Relaxed structures: Hf2Zr3C2N3

One point defect at a time was put into Hf2Zr3C2N3: C vacancy (next to 6 Zr); N vacancy (site 3 of 3); Zr-on-Hf antisite (next to 6 N). The perfect cell has 30 atoms. Its lattice was held, and the atoms relaxed.

Hf2Zr3C2N3 (Cm), relaxed in r2SCAN:
{"group": "Cm", "cell": {"a": 5.651, "b": 3.263, "c": 13.463, "beta": 98.04}, "sites": [["C", "2a", 0.3024, 0.5, 0.4069], ["C", "2a", 0.3985, 0, 0.1958], ["Hf", "2a", 0.0002, 0.5, 0.5001], ["Hf", "2a", 0.2987, 0, 0.8962], ["N", "2a", 0.1012, 0.5, 0.8038], ["N", "2a", 0.2008, 0, 0.6019], ["N", "2a", 0.4972, 0.5, 0.9918], ["Zr", "2a", 0.1001, 0, 0.3003], ["Zr", "2a", 0.1998, 0.5, 0.1001], ["Zr", "2a", 0.4011, 0.5, 0.7031]]}

Hf2Zr3C2N3 (Cm), relaxed in PBEsol:
{"group": "Cm", "cell": {"a": 5.613, "b": 3.241, "c": 13.354, "beta": 98.05}, "sites": [["C", "2a", 0.1013, 0.5, 0.8038], ["C", "2a", 0.1979, 0, 0.5939], ["Hf", "2a", 0.2012, 0.5, 0.1034], ["Hf", "2a", 0.4997, 0, 0.4992], ["N", "2a", 0.0024, 0, 0.0071], ["N", "2a", 0.2992, 0.5, 0.398], ["N", "2a", 0.399, 0, 0.197], ["Zr", "2a", 0.099, 0, 0.2971], ["Zr", "2a", 0.3003, 0, 0.9008], ["Zr", "2a", 0.3999, 0.5, 0.6996]]}

A neutral C vacancy (next to 6 Zr) in Hf2Zr3C2N3 (Cm), 30-atom cell, relaxed in r2SCAN:
29
Lattice="4.8939 -2.8255 0 0 -5.651 0 0 1.8837 -13.3302" pbc="T T T"
N 4.882 -6.6 -13.23
N 3.274 -3.774 -13.23
N 1.631 -0.928 -13.231
Hf 3.258 -5.65 -11.95
Hf 1.631 -2.829 -12.001
Hf 0.005 0.001 -11.95
N 1.631 -4.699 -10.709
N 0.014 -1.89 -10.701
N 3.249 -1.89 -10.701
Zr 0.012 -3.774 -9.362
Zr 3.251 -3.774 -9.362
Zr 1.631 -0.93 -9.36
N 3.259 -5.65 -8.033
N 1.631 -2.825 -8.032
N 0.003 0.001 -8.033
Hf 0.001 -1.884 -6.701
Hf 3.261 -1.884 -6.701
Hf 1.631 -4.708 -6.645
C 4.888 -6.589 -5.405
C 3.268 -3.764 -5.405
C 1.631 -0.949 -5.404
Zr 3.334 -5.69 -4.045
Zr 4.822 -2.865 -4.045
Zr 1.631 -2.741 -4.044
C 0.002 -1.884 -2.622
C 3.261 -1.884 -2.622
Zr 4.822 -6.553 -1.268
Zr 3.334 -3.728 -1.268
Zr 1.631 -1.024 -1.272

A neutral C vacancy (next to 6 Zr) in Hf2Zr3C2N3 (Cm), 30-atom cell, relaxed in PBEsol:
29
Lattice="4.8609 -2.8065 0 0 -5.6129 0 0 1.871 -13.2223" pbc="T T T"
N 4.852 -6.553 -13.141
N 3.25 -3.747 -13.141
N 1.62 -0.924 -13.14
Hf 3.237 -5.612 -11.857
Hf 1.62 -2.809 -11.905
Hf 0.003 0.001 -11.857
N 1.62 -4.669 -10.611
N 0.013 -1.877 -10.605
N 3.228 -1.877 -10.605
Zr 0.009 -3.746 -9.283
Zr 3.231 -3.746 -9.283
Zr 1.62 -0.929 -9.281
N 3.237 -5.612 -7.97
N 1.62 -2.807 -7.967
N 0.004 0.001 -7.97
Hf 0.001 -1.872 -6.654
Hf 3.24 -1.872 -6.654
Hf 1.62 -4.677 -6.604
C 4.855 -6.545 -5.349
C 3.246 -3.738 -5.349
C 1.62 -0.943 -5.349
Zr 3.308 -5.65 -4.014
Zr 4.793 -2.844 -4.014
Zr 1.62 -2.726 -4.013
C 0.001 -1.871 -2.605
C 3.239 -1.871 -2.605
Zr 1.62 -1.02 -1.251
Zr 4.788 -6.507 -1.249
Zr 3.313 -3.701 -1.249

A neutral N vacancy (site 3 of 3) in Hf2Zr3C2N3 (Cm), 30-atom cell, relaxed in r2SCAN:
29
Lattice="4.8939 -2.8255 0 0 -5.651 0 0 1.8837 -13.3302" pbc="T T T"
N 4.884 -6.587 -13.215
N 3.263 -3.776 -13.219
N 1.641 -0.936 -13.215
Hf 1.633 -2.825 -11.951
Hf 4.893 -2.825 -11.951
Hf 3.263 -5.65 -11.926
N 1.627 -4.707 -10.729
N 0.004 -1.881 -10.729
N 3.263 -1.887 -10.731
Zr 0.047 -3.795 -9.371
Zr 3.263 -3.713 -9.369
Zr 1.584 -0.969 -9.371
N 1.632 -2.826 -8.001
N 4.893 -2.826 -8.001
Hf 1.551 -4.663 -6.655
Hf 3.263 -1.977 -6.656
Hf 0.08 -1.838 -6.655
C 4.892 -6.592 -5.432
C 3.263 -3.771 -5.43
C 1.633 -0.941 -5.432
Zr 3.263 -5.652 -4.036
Zr 1.632 -2.825 -3.989
Zr 4.893 -2.825 -3.989
C 1.632 -4.709 -2.607
C 4.893 -4.709 -2.607
C 3.263 -1.884 -2.612
Zr 4.889 -6.591 -1.348
Zr 3.263 -3.771 -1.348
Zr 1.636 -0.94 -1.348

A neutral N vacancy (site 3 of 3) in Hf2Zr3C2N3 (Cm), 30-atom cell, relaxed in PBEsol:
29
Lattice="4.8609 -2.8065 0 0 -5.6129 0 0 1.871 -13.2223" pbc="T T T"
N 4.852 -6.544 -13.122
N 3.241 -3.75 -13.126
N 1.629 -0.931 -13.122
Hf 1.622 -2.806 -11.863
Hf 4.86 -2.806 -11.863
Hf 3.241 -5.612 -11.83
N 1.619 -4.677 -10.623
N 0.001 -1.871 -10.623
N 3.241 -1.871 -10.625
Zr 0.058 -3.776 -9.303
Zr 3.241 -3.674 -9.301
Zr 1.562 -0.97 -9.303
N 1.621 -2.807 -7.941
N 4.86 -2.807 -7.941
Hf 1.543 -4.633 -6.605
Hf 3.241 -1.962 -6.606
Hf 0.078 -1.826 -6.605
C 4.86 -6.547 -5.381
C 3.241 -3.744 -5.379
C 1.622 -0.935 -5.381
Zr 3.241 -5.614 -3.999
Zr 1.621 -2.806 -3.954
Zr 4.86 -2.806 -3.954
C 1.621 -4.677 -2.592
C 4.86 -4.677 -2.592
C 3.241 -1.871 -2.597
Zr 4.857 -6.547 -1.326
Zr 3.241 -3.745 -1.326
Zr 1.624 -0.934 -1.326

A neutral Zr-on-Hf antisite (next to 6 N) in Hf2Zr3C2N3 (Cm), 30-atom cell, relaxed in r2SCAN:
30
Lattice="4.8939 -2.8255 0 0 -5.651 0 0 1.8837 -13.3302" pbc="T T T"
N 0.029 -3.784 -13.236
N 3.263 -3.733 -13.237
N 1.602 -0.958 -13.236
Hf 1.631 -2.825 -11.957
Hf 0 0 -11.957
Zr 3.263 -5.65 -11.926
N 1.597 -4.689 -10.695
N 0.034 -1.864 -10.695
N 3.263 -1.924 -10.695
Zr 4.891 -6.591 -9.372
Zr 3.263 -3.773 -9.372
Zr 1.635 -0.94 -9.372
N 3.263 -5.651 -8.022
N 1.631 -2.826 -8.024
N 0 -0.001 -8.024
Hf 1.63 -4.709 -6.666
Hf 0.001 -1.884 -6.666
Hf 3.263 -1.885 -6.665
C 4.893 -6.593 -5.424
C 3.263 -3.768 -5.424
C 1.632 -0.942 -5.424
Zr 3.263 -5.65 -4.005
Zr 1.63 -2.826 -4.005
Zr 0.001 -0.001 -4.005
C 1.631 -4.709 -2.614
C 0 -1.883 -2.614
C 3.263 -1.883 -2.61
Zr 4.893 -6.593 -1.335
Zr 3.263 -3.766 -1.335
Zr 1.632 -0.942 -1.335

A neutral Zr-on-Hf antisite (next to 6 N) in Hf2Zr3C2N3 (Cm), 30-atom cell, relaxed in PBEsol:
30
Lattice="4.8609 -2.8065 0 0 -5.6129 0 0 1.871 -13.2223" pbc="T T T"
N 0.022 -3.755 -13.141
N 3.241 -3.716 -13.141
N 1.598 -0.948 -13.141
Hf 1.62 -2.806 -11.861
Hf 0 0 -11.861
Zr 3.241 -5.612 -11.843
N 1.596 -4.663 -10.601
N 0.025 -1.857 -10.601
N 3.241 -1.9 -10.602
Zr 4.858 -6.547 -9.293
Zr 3.241 -3.746 -9.293
Zr 1.623 -0.934 -9.293
N 3.241 -5.613 -7.957
N 1.62 -2.807 -7.959
N 0 -0.001 -7.959
Hf 1.62 -4.677 -6.622
Hf 0.001 -1.871 -6.622
Hf 3.241 -1.871 -6.62
C 0 -3.742 -5.369
C 3.241 -3.742 -5.369
C 1.621 -0.936 -5.369
Zr 3.241 -5.612 -3.974
Zr 1.619 -2.807 -3.973
Zr 0.001 0 -3.973
C 1.62 -4.677 -2.598
C 0 -1.871 -2.598
C 3.241 -1.871 -2.596
Zr 4.86 -6.549 -1.312
Zr 3.241 -3.741 -1.312
Zr 1.621 -0.936 -1.312
